Relaxed structures: K5AuAs2

In K5AuAs2, every K atom was replaced by Na or Cs. Each began in the structure of K5AuAs2, and the atoms and the lattice relaxed within its symmetry.

K5AuAs2 (R-3m), relaxed in PBEsol (VASP):
{"group": "R-3m", "cell": {"a": 5.666, "c": 27.011}, "sites": [["As", "6c", 0, 0, 0.4081], ["Au", "3b", 0, 0, 0.5], ["K", "3a", 0, 0, 0], ["K", "6c", 0, 0, 0.1314], ["K", "6c", 0, 0, 0.2825]]}

K5AuAs2 (R-3m), relaxed in r2SCAN (GPAW):
{"group": "R-3m", "cell": {"a": 5.685, "c": 27.205}, "sites": [["As", "6c", 0, 0, 0.408], ["Au", "3b", 0, 0, 0.5], ["K", "3a", 0, 0, 0], ["K", "6c", 0, 0, 0.1313], ["K", "6c", 0, 0, 0.283]]}

Na5AuAs2 (R-3m), relaxed in r2SCAN (GPAW):
{"group": "R-3m", "cell": {"a": 5.024, "c": 25.635}, "sites": [["As", "6c", 0, 0, 0.4031], ["Au", "3b", 0, 0, 0.5], ["Na", "3a", 0, 0, 0], ["Na", "6c", 0, 0, 0.1232], ["Na", "6c", 0, 0, 0.2816]]}

Na5AuAs2 (R-3m), relaxed in HSE06 (VASP):
{"group": "R-3m", "cell": {"a": 5.034, "c": 25.695}, "sites": [["As", "6c", 0, 0, 0.4037], ["Au", "3b", 0, 0, 0.5], ["Na", "3a", 0, 0, 0], ["Na", "6c", 0, 0, 0.1218], ["Na", "6c", 0, 0, 0.2816]]}
